Orthorhombic Au2SiSe3 from first principles

Au2SiSe3 was derived from Cu2SiSe3 (Cmc21) by replacing Cu by Au.

Method
Structure relaxed by r2SCAN in our DFT code. Relaxed separately: the hybrid HSE06 (our DFT code) and PBEsol (our DFT code).

Computing times, on virtual CPUs of a shared AMD EPYC server
Method | k-points | One run
r2SCAN (our DFT code) | 4×4×4 | 2.7 min on 1 CPU
r2SCAN (VASP) | 4×4×4 | not given
PBEsol (our DFT code) | 4×4×4 | 87 s on 1 CPU
MS2 (VASP) | 4×4×4 | not given
HSE06 (our DFT code) | 4×4×4 | 1.9 min on 6 CPUs
DD-r2SCANH (VASP) | 2×2×2 | not given
One run is the wall time to compute the 12-atom cell from scratch, at fixed geometry with those k-points, plus any analysis of its bands, orbitals and charges, which differs between methods. One run of DD-r2SCANH (VASP) leaves out the run for its permittivity.

An atom moved by 1.5 Å as the cell relaxed, so its bonds may not be those that it was built with. The cell's proportions changed by 31% as it relaxed.

Properties
Property | Method and value
Band gap (eV) | r2SCAN gives 1.47, HSE06 gives 2.51, PBEsol gives 0.78
Formation energy (eV/atom) | r2SCAN gives −0.244, HSE06 gives −0.279, PBEsol gives −0.138
Volume per atom (Å³) | r2SCAN gives 26.85, HSE06 gives 30.16, PBEsol gives 25.35
Harmonic-mean electron mass (m_e) | r2SCAN gives 0.436, PBEsol gives 0.312
Harmonic-mean hole mass (m_e) | r2SCAN gives 0.80, PBEsol gives 0.74

In r2SCAN the gap is indirect; the valence edge is mainly Au d and Se p; the conduction edge is mainly Au p and Se p.

Stability
At 0 K, r2SCAN finds a vibration that is very soft or unstable.

Structure
The crystal is orthorhombic (Cmc21). Its primitive cell in fractional coordinates:
a, b, c = 7.594, 7.594, 6.126 Å; α, β, γ = 90°, 90°, 65.81°
Si 0.6391 0.3609 0.4189
Si 0.3609 0.6391 0.9189
Au 0.1221 0.1301 0.083
Au 0.8779 0.8699 0.583
Au 0.8699 0.8779 0.083
Au 0.1301 0.1221 0.583
Se 0.6218 0.3782 0.7967
Se 0.3782 0.6218 0.2967
Se 0.9251 0.3817 0.339
Se 0.0749 0.6183 0.839
Se 0.6183 0.0749 0.339
Se 0.3817 0.9251 0.839